Relaxed structures: Ti3Mn3Sn2

A uniaxial stress strained Ti3Mn3Sn2 along [0001]. Positive strain is tensile. The atoms and the rest of the lattice relaxed, so that the only stress is the imposed one.

Ti3Mn3Sn2 (P-6m2), -0.5% uniaxial strain along [0001], spin-polarized, relaxed in PBE (VASP) (doubtful):
{"group": "P-6m2", "cell": {"a": 5.827, "c": 4.473}, "sites": [["Mn", "3k", 0.3179, 0.159, 0.5], ["Sn", "1d", "1/3", "2/3", 0.5], ["Sn", "1e", "2/3", "1/3", 0], ["Ti", "3j", 0.1573, 0.3146, 0]]}

Ti3Mn3Sn2 (P-6m2), +0.5% uniaxial strain along [0001], spin-polarized, relaxed in PBE (VASP) (doubtful):
{"group": "P-6m2", "cell": {"a": 5.813, "c": 4.518}, "sites": [["Mn", "3k", 0.3194, 0.1597, 0.5], ["Sn", "1d", "1/3", "2/3", 0.5], ["Sn", "1e", "2/3", "1/3", 0], ["Ti", "3j", 0.1576, 0.3152, 0]]}

Ti3Mn3Sn2 (P-6m2), +1% uniaxial strain along [0001], spin-polarized, relaxed in PBE (VASP) (doubtful):
{"group": "P-6m2", "cell": {"a": 5.806, "c": 4.541}, "sites": [["Mn", "3k", 0.32, 0.16, 0.5], ["Sn", "1d", "1/3", "2/3", 0.5], ["Sn", "1e", "2/3", "1/3", 0], ["Ti", "3j", 0.1578, 0.3155, 0]]}

Ti3Mn3Sn2 (P-6m2), +1% uniaxial strain along [0001], other dimensions held, spin-polarized, relaxed in PBE (VASP) (doubtful):
{"group": "P-6m2", "cell": {"a": 5.82, "c": 4.541}, "sites": [["Mn", "3k", 0.3202, 0.1601, 0.5], ["Sn", "1d", "1/3", "2/3", 0.5], ["Sn", "1e", "2/3", "1/3", 0], ["Ti", "3j", 0.1577, 0.3154, 0]]}
